Trigonal PtSnMoSe6 from first principles

The starting structure is that of PtSe2 (P-3m1), with 1/3 of the Pt replaced by Mo and 1/3 of the Pt replaced by Sn in one ordered arrangement.

We optimised the atoms and lattice with plane-wave r2SCAN+rVV10 in VASP, keeping the symmetry. We then ran the hybrid HSE06 (VASP) and RPA@r2SCAN (VASP) on the result. For comparison we relaxed it with rev-vdW-DF2 (VASP).

Computing times, on virtual CPUs of a shared Intel Xeon server
Method | k-points | One run
r2SCAN+rVV10 (VASP) | 11×11×2 | not given
rev-vdW-DF2 (VASP) | 11×11×2 | not given
MS-PBEl (VASP) | 11×11×2 | not given
r2SCAN (VASP) | 11×11×2 | not given
HSE06 (VASP) | 10×10×2 | not given
RPA@r2SCAN (VASP) | n/a | not given
PBEsol+DMFT (w2dynamics) | 10×10×2 | 8.4 min on 8 CPUs
One run is the wall time to compute the 9-atom cell from scratch, at fixed geometry with those k-points, plus any analysis of its bands, orbitals and charges, which differs between methods. HSE06 (VASP) takes its exact exchange from every second k-point along each axis. The RPA's time for a cell covers about twenty starts of its program, on the primitive cell and several k-meshes, which count as one run. DMFT's k-points and times are for primitive cells, which can have fewer atoms, and one run covers its bands and all the iterations of its loop.

A machine-learned potential finds that this structure, once disturbed, distorts and gains at least 60 meV per atom. The RPA's numerical error is about 5 meV per atom in a crystal with a clear gap and 15 in one without, or at times three times that, so it doesn't resolve smaller differences. HSE06 tends to make a metal's bands too wide and its moments too large, so a GGA is often nearer to measurement. The density of states is a broadened average over interpolated bands, and can be 20% or more from the value at the Fermi level itself.

The crystal is trigonal (P3m1). Its primitive cell in extended XYZ format, in Å:
9
Lattice="3.6594 0 0 -1.8297 3.1691 0 0 0 17.8115" pbc="T T T"
Se 1.83 1.056 4.279
Se 0 2.113 1.204
Se 1.83 1.056 10.522
Se 0 2.113 7.55
Se 1.83 1.056 16.335
Se 0 2.113 13.544
Mo 0 0 12.036
Sn 0 0 5.916
Pt 0 0 17.671

Property | Method and value
Formation energy (eV/atom) | r2SCAN+rVV10 gives −0.392, rev-vdW-DF2 gives −0.311, RPA@r2SCAN gives −0.379
Volume per atom (Å³) | r2SCAN+rVV10 gives 22.95, rev-vdW-DF2 gives 22.67
Density of states at E_F (states/eV per atom) | r2SCAN+rVV10 gives 0.18, HSE06 gives 0.07, rev-vdW-DF2 gives 0.25

It has no band gap in r2SCAN+rVV10, and the states at the Fermi level are mainly Mo d and Se p. It has none in HSE06 either. Dynamical mean-field theory (PBEsol+DMFT in w2dynamics; U = 3.2 eV and J = 0.53 eV on Mo d; a static U of 3 eV on Se p) describes the paramagnet at 600 K. Such results depend on U and J, and some true Mott insulators stay metals. The paramagnet is a Fermi liquid. It has a mass enhancement of 1.5 and no large unscreened d moment.